Relaxed structures: HfTa5C6

One point defect at a time was put into HfTa5C6: C vacancy (site 1 of 2); C interstitial. The perfect cell has 36 atoms. Its lattice was held, and the atoms relaxed.

HfTa5C6 (C2/m), relaxed in r2SCAN:
{"group": "C2/m", "cell": {"a": 5.494, "b": 9.522, "c": 5.495, "beta": 109.44}, "sites": [["C", "4i", 0.247, 0.5, 0.2508], ["C", "8j", 0.2471, 0.3317, 0.7464], ["Hf", "2a", 0, 0, 0], ["Ta", "2d", 0, 0.5, 0.5], ["Ta", "4g", 0, 0.3335, 0], ["Ta", "4h", 0, 0.1656, 0.5]]}

HfTa5C6 (C2/m), relaxed in PBEsol:
{"group": "C2/m", "cell": {"a": 5.465, "b": 9.472, "c": 5.466, "beta": 109.45}, "sites": [["C", "4i", 0.247, 0.5, 0.251], ["C", "8j", 0.2472, 0.3317, 0.7465], ["Hf", "2a", 0, 0, 0], ["Ta", "2d", 0, 0.5, 0.5], ["Ta", "4g", 0, 0.3335, 0], ["Ta", "4h", 0, 0.1656, 0.5]]}

A neutral C vacancy (site 1 of 2) in HfTa5C6 (C2/m), 36-atom cell, relaxed in r2SCAN:
35
Lattice="-0.913 -4.7612 -5.1829 -0.913 4.7612 -5.1829 7.3274 0 -5.1751" pbc="T T T"
Hf 5.487 0 -15.528
C 3.655 0 -14.234
Ta 1.862 0 -12.96
C 5.493 -3.155 -11.67
C 0.025 0 -11.672
C 5.493 3.155 -11.67
Hf 3.635 0 -10.317
C 1.816 0 -9.066
C 1.845 -3.164 -9.047
C -0.904 -1.601 -9.049
C 4.593 -1.606 -9.042
C -0.904 1.601 -9.049
C 4.593 1.606 -9.042
C 1.845 3.164 -9.047
Ta 5.436 -3.121 -7.803
Ta 2.747 -1.603 -7.751
Ta 0.058 0 -7.841
Ta 5.519 0 -7.779
Ta 2.747 1.603 -7.751
Ta 5.436 3.121 -7.803
C 3.662 -3.161 -6.485
C 0.898 -1.593 -6.504
C 3.68 0 -6.477
C 0.898 1.593 -6.504
C 3.662 3.161 -6.485
Ta 1.84 -3.152 -5.213
Ta 4.601 -1.586 -5.191
Hf 1.814 0 -5.175
Ta 4.601 1.586 -5.191
Ta 1.84 3.152 -5.213
Ta -0.862 -1.661 -5.128
Ta -0.862 1.661 -5.128
C -0.018 0 -3.894
Ta 0.893 -1.577 -2.574
Ta 0.893 1.577 -2.574

A neutral C vacancy (site 1 of 2) in HfTa5C6 (C2/m), 36-atom cell, relaxed in PBEsol:
35
Lattice="-0.9079 -4.7358 -5.1545 -0.9079 4.7358 -5.1545 7.2903 0 -5.1475" pbc="T T T"
Hf 5.462 0 -15.446
C 3.638 0 -14.154
Ta 1.851 0 -12.886
C 5.465 -3.136 -11.607
C 5.465 3.136 -11.607
Ta 3.666 -3.157 -10.314
Hf 3.617 0 -10.264
Ta 3.666 3.157 -10.314
C 1.836 -3.148 -8.998
C -0.899 -1.591 -9
C 4.571 -1.597 -8.996
C 1.809 0 -9.016
C -0.899 1.591 -9
C 4.571 1.597 -8.996
C 1.836 3.148 -8.998
Ta 5.415 -3.106 -7.762
Ta 0.057 0 -7.794
Ta 5.415 3.106 -7.762
Ta 2.735 -1.591 -7.711
Ta 5.487 0 -7.736
Ta 2.735 1.591 -7.711
C 0.894 -1.585 -6.467
C 0.894 1.585 -6.467
C 3.644 -3.144 -6.45
C 3.663 0 -6.442
C 3.644 3.144 -6.45
Ta 1.828 -3.136 -5.178
Ta 1.828 3.136 -5.178
Ta -0.86 -1.649 -5.102
Hf 1.807 0 -5.149
Ta -0.86 1.649 -5.102
C -0.018 0 -3.872
Ta 0.893 -1.57 -2.563
Ta 0.893 1.57 -2.563
C 1.841 0 -1.301

A neutral C interstitial in HfTa5C6 (C2/m), 36-atom cell, relaxed in r2SCAN:
37
Lattice="-0.913 -4.7612 -5.1829 -0.913 4.7612 -5.1829 7.3274 0 -5.1751" pbc="T T T"
C 5.517 0.232 -11.705
C 5.513 2.97 -11.732
C 5.001 1.631 -11.336
Ta 0.948 -1.553 -10.385
Ta 6.366 -1.591 -10.43
Hf 3.64 0.066 -10.401
Ta 3.641 3.102 -10.376
C 4.542 -1.543 -9.158
C 1.806 0.025 -9.099
C 1.838 3.128 -9.097
C -0.867 -1.558 -9.038
C 4.577 1.601 -8.921
Ta 5.368 -3.19 -8.122
Ta 0.033 -3.181 -7.759
Ta 2.748 -1.581 -7.829
Ta -0.014 -0.034 -7.819
Ta 5.473 0.039 -7.798
Ta 2.676 1.574 -7.79
Ta 5.473 3.163 -7.786
C 3.501 -3.162 -6.609
C 0.899 -1.582 -6.54
C 3.682 -0.026 -6.517
C 0.931 1.598 -6.505
C 6.395 1.595 -6.53
C 3.645 3.18 -6.531
Ta 4.527 1.601 -5.283
Ta 1.773 -3.177 -5.238
Hf 1.86 -0.036 -5.213
Hf 7.309 -0.023 -5.246
Ta -0.636 1.584 -5.01
C 5.435 -0.059 -3.995
C -0.018 -3.166 -3.948
C 0.028 -0.052 -3.877
C 2.74 1.602 -3.911
Ta 0.92 -1.563 -2.666
Ta 3.646 -0.005 -2.629
C 1.835 -0.031 -1.344

A neutral C interstitial in HfTa5C6 (C2/m), 36-atom cell, relaxed in PBEsol:
37
Lattice="-0.9079 -4.7358 -5.1545 -0.9079 4.7358 -5.1545 7.2903 0 -5.1475" pbc="T T T"
C 5.474 2.946 -11.663
C 5.482 0.233 -11.636
C 4.957 1.616 -11.262
Ta 6.345 -1.576 -10.37
Ta 0.939 -1.551 -10.332
Hf 3.612 0.055 -10.343
Ta 3.608 3.099 -10.321
C 4.518 -1.537 -9.113
C -0.857 -1.547 -8.986
C 1.795 0.025 -9.049
C 1.825 3.112 -9.046
C 4.566 1.592 -8.889
Ta 5.338 -3.174 -8.078
Ta 2.727 -1.567 -7.787
Ta -0.011 -0.015 -7.775
Ta 5.452 0.021 -7.76
Ta 2.683 1.566 -7.751
Ta 0.03 -3.165 -7.716
Ta 5.453 3.155 -7.75
C 3.495 -3.145 -6.574
C 0.895 -1.573 -6.503
C 3.661 -0.024 -6.486
C 0.929 1.591 -6.47
C 6.364 1.59 -6.495
C 3.627 3.161 -6.498
Ta 4.509 1.59 -5.255
Ta 1.775 -3.16 -5.206
Hf 1.848 -0.031 -5.185
Hf 7.273 -0.026 -5.218
Ta -0.64 1.575 -4.978
C 5.405 -0.058 -3.977
C -0.016 -3.147 -3.928
C 0.031 -0.053 -3.851
C 2.728 1.593 -3.891
Ta 0.918 -1.566 -2.645
Ta 3.627 -0.009 -2.621
C 1.829 -0.028 -1.337
